Relaxed structures: LaZnSi

In LaZnSi, every Zn atom was replaced by In or Au. Each began in the structure of LaZnSi, and the atoms and the lattice relaxed within its symmetry.

LaZnSi (Pmmm), relaxed in PBEsol:
{"group": "Pmmm", "cell": {"a": 4.177, "b": 4.303, "c": 7.209}, "sites": [["La", "1a", 0, 0, 0], ["La", "1d", 0.5, 0, 0.5], ["Si", "2t", 0.5, 0.5, 0.1642], ["Zn", "2r", 0, 0.5, 0.3302]]}

LaInSi (Pmmm), unstable to distortion according to a learned potential, relaxed in r2SCAN:
{"group": "Pmmm", "cell": {"a": 4.421, "b": 4.451, "c": 7.788}, "sites": [["In", "2r", 0, 0.5, 0.3241], ["La", "1a", 0, 0, 0], ["La", "1d", 0.5, 0, 0.5], ["Si", "2t", 0.5, 0.5, 0.1509]]}

LaInSi (Pmmm), unstable to distortion according to a learned potential, relaxed in PBEsol:
{"group": "Pmmm", "cell": {"a": 4.302, "b": 4.406, "c": 7.754}, "sites": [["In", "2s", 0.5, 0, 0.3244], ["La", "1a", 0, 0, 0], ["La", "1g", 0, 0.5, 0.5], ["Si", "2t", 0.5, 0.5, 0.1517]]}

LaAuSi (Pmmm), relaxed in PBEsol:
{"group": "Pmmm", "cell": {"a": 4.127, "b": 4.336, "c": 7.536}, "sites": [["Au", "2s", 0.5, 0, 0.3183], ["La", "1a", 0, 0, 0], ["La", "1g", 0, 0.5, 0.5], ["Si", "2t", 0.5, 0.5, 0.1584]]}

LaAuSi (Pmmm), held on the lattice of LaZnSi, relaxed in r2SCAN:
{"group": "Pmmm", "cell": {"a": 4.202, "b": 4.418, "c": 7.256}, "sites": [["Au", "2r", 0, 0.5, 0.3169], ["La", "1a", 0, 0, 0], ["La", "1d", 0.5, 0, 0.5], ["Si", "2t", 0.5, 0.5, 0.1596]]}

LaAuSi (Pmmm), held on the lattice of LaZnSi, relaxed in PBEsol:
{"group": "Pmmm", "cell": {"a": 4.177, "b": 4.303, "c": 7.209}, "sites": [["Au", "2r", 0, 0.5, 0.3176], ["La", "1a", 0, 0, 0], ["La", "1d", 0.5, 0, 0.5], ["Si", "2t", 0.5, 0.5, 0.1597]]}
